Co2TaO4 (Imma)

Co2TaO4 was derived from Co2RuO4 (Imma) by replacing Ru by Ta.

How was it computed?
The DFT code relaxed the cell in PBE, with the DFT code's soft PAW datasets, plane waves to 420 eV, Gaussian smearing of 0.1 eV. A copy was also relaxed with the machine-learned potential PET-OMat-S.

Computing times, on virtual CPUs of a shared Intel Xeon (Granite Rapids) server
Method | k-points | One run
PBE | 8×8×8 | 2.4 min on 8 CPUs
HSE03 | 4×4×4 | 2.5 min on 12 CPUs
PET-OMat-S | n/a | under 1 s on 1 CPU
One run is the wall time to compute the 14-atom cell from scratch, at fixed geometry with those k-points, plus any analysis of its bands, orbitals and charges, which differs between methods.

A machine-learned potential finds that this structure, once disturbed, distorts and gains at least 14 meV per atom. The density of states is a broadened average over interpolated bands, and can be 20% or more from the value at the Fermi level itself. Bulk Co2TaO4 was computed with parallel spins. At its relaxed geometry under PBE, the lower of two antiparallel starts ends within 15 meV per magnetic atom, so the true order is left open.

Where are the atoms?
The crystal is orthorhombic (Imma). Its primitive cell in fractional coordinates:
a, b, c = 6.126, 6.126, 6.126 Å; α, β, γ = 119.77°, 121.88°, 88.59°
O 0.7769 0.7576 0.0193
O 0.2383 0.7576 0.4807
O 0.772 0.2807 0.0087
O 0.772 0.7633 0.4913
O 0.228 0.2367 0.5087
O 0.228 0.7193 0.9913
O 0.7617 0.2424 0.5193
O 0.2231 0.2424 0.9807
Co 0.3591 0.1091 0.25
Co 0.6409 0.8909 0.75
Co 0.5 0.5 0
Co 0 0.5 0.5
Ta 0 0.5 0
Ta 0 0 0.5

What is known of its stability?
At 0 K, PET-OMat-S finds it unstable, with imaginary vibration at the zone centre (down to 34i cm⁻¹).

What does the calculation predict?
Property | Method and value
Formation energy (eV/atom) | PBE gives −1.513
Spin moment per atom (μB) | PBE gives 0.71
Volume per atom (Å³) | PBE gives 11.46, PET-OMat-S gives 11.62
Bulk modulus (GPa) | PET-OMat-S gives 143
Density of states within 0.4 eV of E_F (states/eV per atom) | PBE gives 0.40

It has no band gap in PBE, and the states at the Fermi level are mainly Co d.